Computed properties of WRu4NiAl2 (R-3m)

WRu4NiAl2 was built from TiRu4NiAl2 (R-3m; itself made from TiRu2Al by substitution) by replacing Ti by W.

Our DFT code relaxed the cell in r2SCAN, with our DFT code's soft PAW datasets, plane waves to 500 eV, Gaussian smearing of 0.1 eV. That geometry also served for the hybrid HSE06 (our DFT code). A copy was also relaxed with PBEsol (our DFT code).

Computing times, on virtual CPUs of a shared Intel Xeon server
Method | k-points | One run
r2SCAN (our DFT code) | 11×11×11 | 3 min on 1 CPU
r2SCAN (VASP) | 11×11×11 | not given
PBEsol (our DFT code) | 11×11×11 | 2.1 min on 1 CPU
OFR2 (VASP) | 11×11×11 | not given
r2SCAN+rVV10 (our DFT code) | 11×11×11 | 2 min on 1 CPU
HSE06 (our DFT code) | 9×9×9 | 89 s on 12 CPUs
RPA@r2SCAN (VASP) | n/a | not given
PBEsol+DMFT (w2dynamics) | 10×10×10 | not given
One run is the wall time to compute the 8-atom cell from scratch, at fixed geometry with those k-points, plus any analysis of its bands, orbitals and charges, which differs between methods. The RPA's time for a cell covers about twenty starts of its program, on the primitive cell and several k-meshes, which count as one run. DMFT's k-points and times are for primitive cells, which can have fewer atoms, and one run covers its bands and all the iterations of its loop.

The properties listed below are for a state with no moment on Ni. HSE06 tends to make a metal's bands too wide and its moments too large, so a GGA is often nearer to measurement. The density of states is a broadened average over interpolated bands, and can be 20% or more from the value at the Fermi level itself.

The crystal is trigonal (R-3m). Its primitive cell in JSON:
{"lattice_angstrom": [[-4.2506, 0.0, 0.0], [2.1253, -3.6811, 0.0], [2.1253, 1.227, 6.8749]], "species": ["Al", "Al", "W", "Ni", "Ru", "Ru", "Ru", "Ru"], "fractional": [[0.5066, 0.2533, 0.7598], [0.4934, 0.7467, 0.2402], [0.0, 0.5, 0.5], [0.0, 0.0, 0.0], [0.2484, 0.6242, 0.8726], [0.7516, 0.3758, 0.1274], [0.2503, 0.1252, 0.3755], [0.7497, 0.8748, 0.6245]]}

At 0 K, the machine-learned potential SevenNet-l3i5 finds no imaginary vibration in a supercell of 32 atoms. The RPA's numerical error is about 5 meV per atom in a crystal with a clear gap and 15 in one without, or at times three times that, so it doesn't resolve smaller differences. Its formation energies count from magnetic elements whose own energies can be 0.1 to 0.2 eV per atom off. In RPA@r2SCAN (VASP), at the r2SCAN geometry, this crystal's formation energy from the elements is −0.318 eV/atom.

Property | Method and value
Formation energy (eV/atom) | r2SCAN gives −0.370, PBEsol gives −0.308
Volume per atom (Å³) | r2SCAN gives 13.45, PBEsol gives 13.31
Density of states at E_F (states/eV per atom) | r2SCAN gives 0.65, HSE06 gives 0.46, PBEsol gives 0.70

It has no band gap in r2SCAN, and the states at the Fermi level are mainly Ru d and Ni d. It has none in HSE06 either. Dynamical mean-field theory (PBEsol+DMFT in w2dynamics; U = 8.5 eV and J = 0.93 eV on Ni d; U = 4.7 eV and J = 0.62 eV on Ru d) describes the paramagnet at 600 K. Such results depend on U and J. The paramagnet is a Fermi liquid. It has a mass enhancement of 1.3 and no large unscreened d moment.